Relaxed structures: Li2S

One point defect at a time was put into Li2S: Li vacancy; S vacancy; H interstitial. The perfect cell has 48 atoms. Its lattice was held, and the atoms relaxed.

Li2S (Fm-3m), relaxed in LDA (GPAW):
{"group": "Fm-3m", "cell": {"a": 5.599}, "sites": [["Li", "8c", 0.25, 0.25, 0.25], ["S", "4a", 0, 0, 0]]}

A neutral Li vacancy in Li2S (Fm-3m), 48-atom cell, relaxed in r2SCAN (our DFT code):
{"group": "I-43m", "cell": {"a": 11.381}, "sites": [["Li", "6b", 0, 0, 0.5], ["Li", "8c", 0.2466, 0.2466, 0.2466], ["Li", "12d", 0, 0.25, 0.5], ["Li", "12e", 0, 0, 0.2354], ["Li", "24g", 0.0034, 0.2507, 0.7493], ["S", "8c", 0.1311, 0.1311, 0.8689], ["S", "24g", 0.1234, 0.1234, 0.3736]]}

A neutral Li vacancy in Li2S (Fm-3m), 48-atom cell, relaxed in LDA (GPAW):
{"group": "I-43m", "cell": {"a": 11.197}, "sites": [["Li", "6b", 0, 0, 0.5], ["Li", "8c", 0.2465, 0.2465, 0.2465], ["Li", "12d", 0, 0.25, 0.5], ["Li", "12e", 0, 0, 0.2358], ["Li", "24g", 0.0033, 0.2508, 0.7492], ["S", "8c", 0.1309, 0.1309, 0.8691], ["S", "24g", 0.1232, 0.1232, 0.3735]]}

A neutral S vacancy in Li2S (Fm-3m), 48-atom cell, relaxed in LDA (GPAW):
{"group": "Im-3m", "cell": {"a": 11.197}, "sites": [["Li", "16f", 0.1252, 0.1252, 0.1252], ["Li", "48k", 0.125, 0.125, 0.3748], ["S", "6b", 0, 0, 0.5], ["S", "24h", 0, 0.2495, 0.2495]]}
